Relaxed structures: NiSb

The amount of Fe in NiSb was varied, by putting it in place of one Ni atom in cells of 32, 16 and 8 atoms. In each cell the atoms and the lattice relaxed.

NiSb (P63/mmc), relaxed in RPBE (GPAW):
{"group": "P6_3/mmc", "cell": {"a": 3.998, "c": 5.199}, "sites": [["Ni", "2a", 0, 0, 0], ["Sb", "2c", "1/3", "2/3", 0.25]]}

Fe substituting for Ni in NiSb (P63/mmc), 6.25% Fe, spin-polarized, relaxed in PBEsol (VASP):
{"group": "P-3m1", "cell": {"a": 7.82, "c": 10.153}, "sites": [["Fe", "1a", 0, 0, 0], ["Ni", "1b", 0, 0, 0.5], ["Ni", "2c", 0, 0, 0.2538], ["Ni", "3e", 0, 0.5, 0], ["Ni", "3f", 0, 0.5, 0.5], ["Ni", "6i", 0.0002, 0.5001, 0.7515], ["Sb", "2d", "1/3", "2/3", 0.3752], ["Sb", "2d", "1/3", "2/3", 0.8763], ["Sb", "6i", 0.1644, 0.3287, 0.1244], ["Sb", "6i", 0.1676, 0.3352, 0.6248]]}

Fe substituting for Ni in NiSb (P63/mmc), 12.5% Fe, relaxed in PBEsol (VASP):
{"group": "C2/m", "cell": {"a": 10.122, "b": 7.829, "c": 8.446, "beta": 126.8}, "sites": [["Fe", "2a", 0, 0, 0], ["Ni", "2b", 0, 0.5, 0], ["Ni", "4f", 0.25, 0.25, 0.5], ["Ni", "4h", 0, 0.2499, 0.5], ["Ni", "4i", 0.2454, 0.5, 0], ["Sb", "4i", 0.2087, 0, 0.6645], ["Sb", "4i", 0.2115, 0.5, 0.6711], ["Sb", "8j", 0.0419, 0.2451, 0.8355]]}

Fe substituting for Ni in NiSb (P63/mmc), 25% Fe, relaxed in PBEsol (VASP):
8
Lattice="-1.942 -3.3636 0 3.884 0 0 0 0 10.2202" pbc="T T T"
Fe 0 0 0
Sb 1.942 -1.121 1.232
Ni 0 0 2.553
Sb 0 -2.242 3.84
Ni 0 0 5.11
Sb 1.942 -1.121 6.38
Ni 0 0 7.667
Sb 0 -2.242 8.988

Fe substituting for Ni in NiSb (P63/mmc), 25% Fe, relaxed in RPBE (GPAW):
8
Lattice="-1.9839 -3.4363 0 3.9679 0 0 0 0 10.4483" pbc="T T T"
Fe 0 0 0
Sb 1.984 -1.145 1.257
Ni 0 0 2.607
Sb 0 -2.291 3.927
Ni 0 0 5.224
Sb 1.984 -1.145 6.521
Ni 0 0 7.841
Sb 0 -2.291 9.191

Fe substituting for Ni in NiSb (P63/mmc), 25% Fe, relaxed in LAK (VASP):
8
Lattice="-1.9875 -3.4424 0 3.975 0 0 0 0 10.4867" pbc="T T T"
Fe 0 0 0
Sb 1.987 -1.147 1.257
Ni 0 0 2.615
Sb 0 -2.295 3.947
Ni 0 0 5.243
Sb 1.987 -1.147 6.54
Ni 0 0 7.872
Sb 0 -2.295 9.229
